Relaxed structures: InAlPAs

Films of InAlPAs with (11-20) faces were cut to different thicknesses. Each has the bulk's composition, and bare surfaces. Indices refer to the conventional cell of the ordered crystal (R3m). The in-plane lattice was held at the bulk's, and all atoms relaxed.

The (11-20) surface of InAlPAs (R3m), 12.2 Å film, relaxed in PBEsol:
24
Lattice="7.0958 0 0 -2.3376 6.6556 0 0 0 23.1822" pbc="T T F"
As 3.627 0.137 5.988
P 5.795 3.27 6.576
In 0.945 4.378 6.857
Al 5.621 0.994 7.126
In 2.385 0.754 8.252
As 2.562 3.315 8.549
Al 4.885 4.098 8.588
P 4.753 6.535 8.62
As 3.706 0.015 10.415
Al 6.036 0.798 10.604
P 5.901 3.233 10.611
In 1.221 4.087 10.66
In 2.389 0.759 12.522
Al 4.867 4.126 12.578
P 4.732 6.561 12.571
As 2.537 3.343 12.767
Al 6.053 0.77 14.594
P 5.922 3.207 14.562
As 1.394 6.643 14.633
In 1.216 4.082 14.931
Al 4.452 4.322 16.056
In 2.114 1.05 16.325
P 4.626 6.598 16.606
As 2.458 3.465 17.194

The (11-20) surface of InAlPAs (R3m), 16.3 Å film, relaxed in PBEsol:
32
Lattice="7.0958 0 0 -2.3376 6.6556 0 0 0 27.255" pbc="T T F"
As 3.619 0.155 5.982
P 5.773 3.278 6.608
In 0.924 4.394 6.834
Al 5.603 0.998 7.155
In 2.366 0.763 8.244
As 2.55 3.325 8.505
Al 4.87 4.107 8.624
P 4.738 6.546 8.659
As 3.691 0.028 10.403
Al 6.017 0.813 10.644
In 1.194 4.1 10.594
P 5.88 3.249 10.657
In 2.368 0.775 12.503
Al 4.847 4.14 12.639
P 4.719 6.574 12.622
As 2.533 3.343 12.666
As 3.702 0.016 14.589
Al 6.015 0.812 14.616
P 5.888 3.246 14.633
In 1.199 4.103 14.752
Al 4.848 4.141 16.611
P 4.711 6.577 16.598
In 2.363 0.772 16.661
As 2.522 3.355 16.852
Al 6.039 0.779 18.631
P 5.907 3.218 18.596
As 1.381 6.653 18.75
In 1.198 4.091 19.012
Al 4.434 4.326 20.1
In 2.092 1.066 20.421
P 4.604 6.606 20.647
As 2.45 3.483 21.273
